Relaxed structures: Ti2Co4Al3

One point defect at a time was put into Ti2Co4Al3: Co vacancy (14-fold site); Co vacancy (8-fold site); Ti-on-Co antisite (8-fold site). The perfect cell has 36 atoms. Its lattice was held, and the atoms relaxed.

A neutral Co vacancy (14-fold site) in Ti2Co4Al3 (P-3m1), 36-atom cell, spin-polarized, relaxed in r2SCAN (doubtful: the cell's symmetry or starting geometry may have kept it from a lower structure):
{"group": "P-3m1", "cell": {"a": 8.312, "c": 7.695}, "sites": [["Al", "1a", 0, 0, 0], ["Al", "2d", "1/3", "2/3", 0.5756], ["Al", "3e", 0, 0.5, 0], ["Al", "6i", 0.1648, 0.3297, 0.419], ["Co", "1b", 0, 0, 0.5], ["Co", "2d", "1/3", "2/3", 0.8887], ["Co", "6i", 0.0001, 0.5, 0.6531], ["Co", "6i", 0.1686, 0.3372, 0.1022], ["Ti", "2d", "1/3", "2/3", 0.2097], ["Ti", "6i", 0.1612, 0.3225, 0.7857]]}

A neutral Co vacancy (14-fold site) in Ti2Co4Al3 (P-3m1), 36-atom cell, spin-polarized, relaxed in PBEsol:
{"group": "P-3m1", "cell": {"a": 8.157, "c": 7.694}, "sites": [["Al", "1a", 0, 0, 0], ["Al", "2d", "1/3", "2/3", 0.5742], ["Al", "3e", 0, 0.5, 0], ["Al", "6i", 0.1655, 0.331, 0.4176], ["Co", "1b", 0, 0, 0.5], ["Co", "2d", "1/3", "2/3", 0.8845], ["Co", "6i", 0.0002, 0.5001, 0.324], ["Co", "6i", 0.1676, 0.3353, 0.0978], ["Ti", "2d", "1/3", "2/3", 0.2071], ["Ti", "6i", 0.1608, 0.3215, 0.7822]]}

A neutral Co vacancy (14-fold site) in Ti2Co4Al3 (P-3m1), 36-atom cell, spin-polarized, relaxed in r2SCAN+rVV10 (doubtful: the cell's symmetry or starting geometry may have kept it from a lower structure):
{"group": "P-3m1", "cell": {"a": 8.29, "c": 7.676}, "sites": [["Al", "1b", 0, 0, 0.5], ["Al", "2d", "1/3", "2/3", 0.0754], ["Al", "3f", 0, 0.5, 0.5], ["Al", "6i", 0.1649, 0.3298, 0.9191], ["Co", "1a", 0, 0, 0], ["Co", "2d", "1/3", "2/3", 0.3886], ["Co", "6i", 0.0002, 0.5001, 0.1534], ["Co", "6i", 0.1686, 0.3373, 0.6021], ["Ti", "2d", "1/3", "2/3", 0.7097], ["Ti", "6i", 0.1611, 0.3222, 0.2855]]}

A neutral Co vacancy (8-fold site) in Ti2Co4Al3 (P-3m1), 36-atom cell, spin-polarized, relaxed in r2SCAN:
{"group": "P3m1", "cell": {"a": 8.312, "c": 7.695}, "sites": [["Al", "1a", 0, 0, 0.5787], ["Al", "1b", "1/3", "2/3", 0.4262], ["Al", "1c", "2/3", "1/3", 0.9978], ["Al", "3d", 0.1675, 0.3349, 0.9993], ["Al", "3d", 0.3304, 0.1652, 0.4246], ["Al", "3d", 0.5017, 0.0034, 0.5798], ["Co", "1b", "1/3", "2/3", 0.1081], ["Co", "1c", "2/3", "1/3", 0.3533], ["Co", "1c", "2/3", "1/3", 0.6583], ["Co", "3d", 0.1662, 0.3324, 0.341], ["Co", "3d", 0.1689, 0.3379, 0.6489], ["Co", "3d", 0.3363, 0.1681, 0.1096], ["Co", "3d", 0.501, 0.002, 0.8931], ["Ti", "1a", 0, 0, 0.1911], ["Ti", "1b", "1/3", "2/3", 0.7866], ["Ti", "3d", 0.3176, 0.1588, 0.7938], ["Ti", "3d", 0.5003, 0.0006, 0.2123]]}

A neutral Co vacancy (8-fold site) in Ti2Co4Al3 (P-3m1), 36-atom cell, spin-polarized, relaxed in PBEsol:
{"group": "P3m1", "cell": {"a": 8.157, "c": 7.694}, "sites": [["Al", "1a", 0, 0, 0.5925], ["Al", "1b", "1/3", "2/3", 0.4261], ["Al", "1c", "2/3", "1/3", 0.0036], ["Al", "3d", 0.1659, 0.3317, 0.996], ["Al", "3d", 0.3263, 0.1632, 0.4242], ["Al", "3d", 0.5036, 0.0072, 0.578], ["Co", "1b", "1/3", "2/3", 0.1049], ["Co", "1c", "2/3", "1/3", 0.3351], ["Co", "1c", "2/3", "1/3", 0.6863], ["Co", "3d", 0.1668, 0.3336, 0.322], ["Co", "3d", 0.1685, 0.337, 0.6637], ["Co", "3d", 0.3363, 0.1682, 0.1098], ["Co", "3d", 0.5009, 0.0018, 0.8933], ["Ti", "1a", 0, 0, 0.1976], ["Ti", "1b", "1/3", "2/3", 0.7836], ["Ti", "3d", 0.0014, 0.5007, 0.2135], ["Ti", "3d", 0.3236, 0.1618, 0.792]]}

A neutral Co vacancy (8-fold site) in Ti2Co4Al3 (P-3m1), 36-atom cell, spin-polarized, relaxed in r2SCAN+rVV10:
{"group": "P3m1", "cell": {"a": 8.29, "c": 7.676}, "sites": [["Al", "1a", 0, 0, 0.0022], ["Al", "1b", "1/3", "2/3", 0.5736], ["Al", "1c", "2/3", "1/3", 0.4213], ["Al", "3d", 0.0014, 0.5007, 0.0009], ["Al", "3d", 0.1649, 0.3297, 0.4207], ["Al", "3d", 0.3364, 0.1682, 0.5749], ["Co", "1a", 0, 0, 0.3407], ["Co", "1a", 0, 0, 0.6476], ["Co", "1b", "1/3", "2/3", 0.892], ["Co", "3d", 0.0045, 0.5022, 0.3507], ["Co", "3d", 0.1657, 0.3314, 0.107], ["Co", "3d", 0.3304, 0.1652, 0.8901], ["Co", "3d", 0.5004, 0.0008, 0.6595], ["Ti", "1b", "1/3", "2/3", 0.2136], ["Ti", "1c", "2/3", "1/3", 0.8089], ["Ti", "3d", 0.1663, 0.3327, 0.7875], ["Ti", "3d", 0.349, 0.1745, 0.2063]]}

A neutral Ti-on-Co antisite (8-fold site) in Ti2Co4Al3 (P-3m1), 36-atom cell, spin-polarized, relaxed in r2SCAN:
{"group": "P3m1", "cell": {"a": 8.312, "c": 7.695}, "sites": [["Al", "1a", 0, 0, 0.5614], ["Al", "1b", "1/3", "2/3", 0.4258], ["Al", "1c", "2/3", "1/3", 0.0007], ["Al", "3d", 0.003, 0.5015, 0.5755], ["Al", "3d", 0.1714, 0.3428, 0.0051], ["Al", "3d", 0.3365, 0.1683, 0.4217], ["Co", "1b", "1/3", "2/3", 0.1122], ["Co", "1c", "2/3", "1/3", 0.3391], ["Co", "1c", "2/3", "1/3", 0.6479], ["Co", "3d", 0.0005, 0.5003, 0.8928], ["Co", "3d", 0.1669, 0.3338, 0.66], ["Co", "3d", 0.1678, 0.3355, 0.348], ["Co", "3d", 0.333, 0.1665, 0.1056], ["Ti", "1a", 0, 0, 0.2168], ["Ti", "1a", 0, 0, 0.8911], ["Ti", "1b", "1/3", "2/3", 0.788], ["Ti", "3d", 0.3424, 0.1712, 0.7849], ["Ti", "3d", 0.5007, 0.0014, 0.2121]]}

A neutral Ti-on-Co antisite (8-fold site) in Ti2Co4Al3 (P-3m1), 36-atom cell, spin-polarized, relaxed in PBEsol:
{"group": "P3m1", "cell": {"a": 8.157, "c": 7.694}, "sites": [["Al", "1a", 0, 0, 0.5639], ["Al", "1b", "1/3", "2/3", 0.425], ["Al", "1c", "2/3", "1/3", 0], ["Al", "3d", 0.0017, 0.5008, 0.5765], ["Al", "3d", 0.1721, 0.3441, 0.0045], ["Al", "3d", 0.3361, 0.168, 0.4208], ["Co", "1b", "1/3", "2/3", 0.1105], ["Co", "1c", "2/3", "1/3", 0.3246], ["Co", "1c", "2/3", "1/3", 0.6707], ["Co", "3d", 0.1665, 0.333, 0.6714], ["Co", "3d", 0.1681, 0.3362, 0.3331], ["Co", "3d", 0.334, 0.167, 0.1057], ["Co", "3d", 0.5002, 0.0003, 0.8935], ["Ti", "1a", 0, 0, 0.2174], ["Ti", "1a", 0, 0, 0.8938], ["Ti", "1b", "1/3", "2/3", 0.7855], ["Ti", "3d", 0.3387, 0.1694, 0.7838], ["Ti", "3d", 0.5002, 0.0003, 0.2134]]}

A neutral Ti-on-Co antisite (8-fold site) in Ti2Co4Al3 (P-3m1), 36-atom cell, spin-polarized, relaxed in r2SCAN+rVV10:
{"group": "P3m1", "cell": {"a": 8.29, "c": 7.676}, "sites": [["Al", "1a", 0, 0, 0.9994], ["Al", "1b", "1/3", "2/3", 0.5739], ["Al", "1c", "2/3", "1/3", 0.4388], ["Al", "3d", 0.0094, 0.5047, 0.9948], ["Al", "3d", 0.1681, 0.3362, 0.4248], ["Al", "3d", 0.3301, 0.1651, 0.578], ["Co", "1a", 0, 0, 0.3513], ["Co", "1a", 0, 0, 0.6612], ["Co", "1b", "1/3", "2/3", 0.8877], ["Co", "3d", 0.0003, 0.5002, 0.3398], ["Co", "3d", 0.0023, 0.5011, 0.6524], ["Co", "3d", 0.1669, 0.3339, 0.1073], ["Co", "3d", 0.3337, 0.1668, 0.8943], ["Ti", "1b", "1/3", "2/3", 0.212], ["Ti", "1c", "2/3", "1/3", 0.1089], ["Ti", "1c", "2/3", "1/3", 0.7833], ["Ti", "3d", 0.166, 0.332, 0.7878], ["Ti", "3d", 0.3244, 0.1622, 0.2152]]}
